Crystal record: YLuInSc3Pd6 (Imm2)

YLuInSc3Pd6 was derived from YScPd2 (Fm-3m) by replacing 66.7% of the Y by Lu in an ordered pattern, then replacing 50% of the Lu by In in an ordered pattern.

The geometry is from r2SCAN (500 eV cutoff) under symmetry constraints. Values from the hybrid HSE06 and PBEsol follow a separate relaxation.

Computing times, on virtual CPUs of a shared AMD EPYC server
Method | k-points | One run
r2SCAN | 7×7×7 | 5.3 min on 1 CPU
PBEsol | 7×7×7 | 3.1 min on 1 CPU
r2SCAN+D3(BJ)-ATM | 7×7×7 | 3.1 min on 1 CPU
HSE06 | 7×7×7 | 2.2 min on 16 CPUs
One run is the wall time to compute the 12-atom cell from scratch, at fixed geometry with those k-points, plus any analysis of its bands, orbitals and charges, which differs between methods.

HSE06 tends to make a metal's bands too wide and its moments too large, so a GGA is often nearer to measurement. The density of states is a broadened average over interpolated bands, and can be 20% or more from the value at the Fermi level itself.

The crystal is orthorhombic (Imm2). Its primitive cell in POSCAR format:
YLuInSc3Pd6
1.0
0 4.7161 0
0 0 6.7306
7.0697 2.3581 -3.3653
Sc In Lu Y Pd
3 1 1 1 6
Direct
0.6591 0.8409 0.6817
0.9993 0.5007 0.0013
0.3419 0.1581 0.3161
0.9996 0.0004 0.0007
0.3305 0.6695 0.339
0.67 0.33 0.66
0.835 0.4194 0.33
0.1663 0.0786 0.6674
0.4984 0.7405 0.0032
0.4984 0.2627 0.0032
0.835 0.9106 0.33
0.1663 0.5888 0.6674

At 0 K, PBEsol finds no imaginary vibration at the zone centre, though the machine-learned potential PET-MAD-S 1.6 finds a vibration that is very soft or unstable. Its r2SCAN energy of mixing from YLu2Sc3Pd6 and YIn2Sc3Pd6 in the Immm structure is +9 meV/atom.

Property | r2SCAN | HSE06 | PBEsol
Formation energy (eV/atom) | −0.885 | −1.002 | −0.843
Volume per atom (Å³) | 18.70 | 18.86 | 18.24
Bulk modulus (GPa) | 114 | n/a | 118
Density of states within 0.4 eV of E_F (states/eV per atom) | 0.55 | 0.46 | 0.59
Shear modulus (GPa) | 36 | n/a | 37
Debye temperature from elasticity (K) | 258 | n/a | 263

It has no band gap in r2SCAN. It has none in HSE06 either.